Relaxed structures: Hf4ZrTi2IrSi8

In Hf4ZrTi2IrSi8, one Si atom in 16 (site 8 of 8) was replaced by Al or Ni. All runs used one cell of 32 atoms, in which the atoms and the lattice relaxed.

Al substituting for Si (site 8 of 8) in Hf4ZrTi2IrSi8 (Pm), 1 in 16, relaxed in r2SCAN:
32
Lattice="0 -7.5793 0 -6.6213 -3.7897 0.0529 0.0803 3.7897 -10.2737" pbc="T T T"
Si -3.576 -5.691 -9.58
Si -3.576 -1.888 -9.58
Hf -5.411 -3.79 -9.468
Hf -5.421 0 -9.548
Zr -2.143 -3.79 -8.387
Si -0.218 -1.898 -8.366
Zr -2.136 0 -8.371
Si -0.218 1.898 -8.366
Ti -4.437 -5.688 -7
Ti -4.437 -1.891 -7
Si -6.234 -7.579 -6.886
Si -6.226 -3.79 -6.853
Si -3.094 -3.79 -5.818
Si -3.089 0 -5.815
Hf -1.142 -5.684 -5.727
Hf -1.142 -1.895 -5.727
Ti -5.407 -7.579 -4.474
Ti -5.395 -3.79 -4.413
Si -3.65 -5.685 -4.346
Si -3.65 -1.894 -4.346
Si -0.122 -5.678 -3.282
Si -0.122 -1.901 -3.282
Hf -2.056 -3.79 -3.23
Hf -2.05 0 -3.224
Ir -4.42 -5.633 -1.924
Si -6.141 -3.79 -1.861
Ir -4.42 -1.946 -1.924
Al -6.061 -7.579 -1.819
Si -3.205 -7.579 -0.822
Si -3.12 -3.79 -0.79
Hf -1.168 -5.702 -0.653
Hf -1.168 -1.878 -0.653

Al substituting for Si (site 8 of 8) in Hf4ZrTi2IrSi8 (Pm), 1 in 16, relaxed in PBEsol:
32
Lattice="0 -7.5611 0 -6.5669 -3.7805 0.0553 0.0838 3.7805 -10.2296" pbc="T T T"
Si -3.542 -5.677 -9.515
Si -3.542 -1.884 -9.515
Hf -5.374 0 -9.504
Hf -5.365 -3.781 -9.422
Zr -2.118 -3.781 -8.348
Si -0.214 -1.894 -8.335
Zr -2.111 0 -8.333
Si -0.214 1.894 -8.335
Ti -4.399 -5.674 -6.968
Ti -4.399 -1.887 -6.968
Si -6.174 -7.561 -6.845
Si -6.165 -3.781 -6.812
Si -3.068 -3.781 -5.805
Si -3.063 0 -5.802
Hf -1.132 -5.67 -5.71
Hf -1.132 -1.891 -5.71
Ti -5.362 -7.561 -4.447
Ti -5.35 -3.781 -4.388
Si -3.619 -5.672 -4.329
Si -3.619 -1.889 -4.329
Si -0.123 -5.664 -3.276
Si -0.123 -1.897 -3.276
Hf -2.045 -3.781 -3.217
Hf -2.038 0 -3.209
Ir -4.371 -5.619 -1.92
Ir -4.371 -1.942 -1.92
Al -6.013 -7.561 -1.802
Si -6.089 -3.781 -1.845
Si -3.178 -7.561 -0.815
Si -3.094 -3.781 -0.785
Hf -1.162 -5.69 -0.653
Hf -1.162 -1.871 -0.653

Ni substituting for Si (site 8 of 8) in Hf4ZrTi2IrSi8 (Pm), 1 in 16, relaxed in r2SCAN:
32
Lattice="0 -7.5217 0 -6.6739 -3.7608 0.0859 0.1323 3.7608 -10.1977" pbc="T T T"
Si -3.582 -5.637 -9.496
Hf -5.477 -3.761 -9.518
Si -3.582 -1.885 -9.496
Hf -5.429 0 -9.43
Zr -2.138 -3.761 -8.306
Si -0.195 -1.883 -8.316
Zr -2.13 0 -8.288
Si -0.195 1.883 -8.316
Ti -4.453 -5.65 -6.928
Ti -4.453 -1.871 -6.928
Si -6.258 -7.522 -6.791
Si -6.239 -3.761 -6.797
Si -3.081 -3.761 -5.764
Hf -1.105 -5.643 -5.66
Hf -1.105 -1.878 -5.66
Si -3.071 0 -5.746
Ti -5.399 -7.522 -4.371
Si -3.636 -5.642 -4.29
Ti -5.401 -3.761 -4.342
Si -3.636 -1.879 -4.29
Si -0.03 -5.568 -3.177
Hf -2.071 -3.761 -3.192
Si -0.03 -1.954 -3.177
Hf -1.964 0 -3.18
Ir -4.329 -5.599 -1.893
Ir -4.329 -1.923 -1.893
Ni -6.29 -7.522 -1.803
Si -6.166 -3.761 -1.793
Si -3.252 -7.522 -0.839
Si -3.199 -3.761 -0.779
Hf -1.221 -5.623 -0.664
Hf -1.221 -1.899 -0.664

Ni substituting for Si (site 8 of 8) in Hf4ZrTi2IrSi8 (Pm), 1 in 16, relaxed in PBEsol:
32
Lattice="0 -7.5008 0 -6.6204 -3.7504 0.086 0.1321 3.7504 -10.1501" pbc="T T T"
Hf -5.433 -3.75 -9.475
Si -3.549 -5.621 -9.433
Si -3.549 -1.88 -9.433
Hf -5.386 0 -9.383
Zr -2.115 -3.75 -8.266
Si -0.193 -1.877 -8.28
Si -0.193 1.877 -8.28
Zr -2.108 0 -8.25
Ti -4.416 -5.635 -6.899
Ti -4.416 -1.866 -6.899
Si -6.182 -3.75 -6.756
Si -6.201 -7.501 -6.749
Si -3.059 -3.75 -5.748
Si -3.049 0 -5.732
Hf -1.099 -5.628 -5.64
Hf -1.099 -1.873 -5.64
Ti -5.354 -7.501 -4.345
Si -3.609 -5.627 -4.271
Ti -5.36 -3.75 -4.316
Si -3.609 -1.874 -4.271
Si -0.037 -5.553 -3.174
Hf -2.059 -3.75 -3.178
Si -0.037 -1.948 -3.174
Hf -1.958 0 -3.166
Ir -4.302 -5.589 -1.879
Ir -4.302 -1.912 -1.879
Ni -6.238 -7.501 -1.795
Si -6.114 -3.75 -1.781
Si -3.214 -7.501 -0.827
Si -3.168 -3.75 -0.773
Hf -1.204 -5.61 -0.665
Hf -1.204 -1.891 -0.665
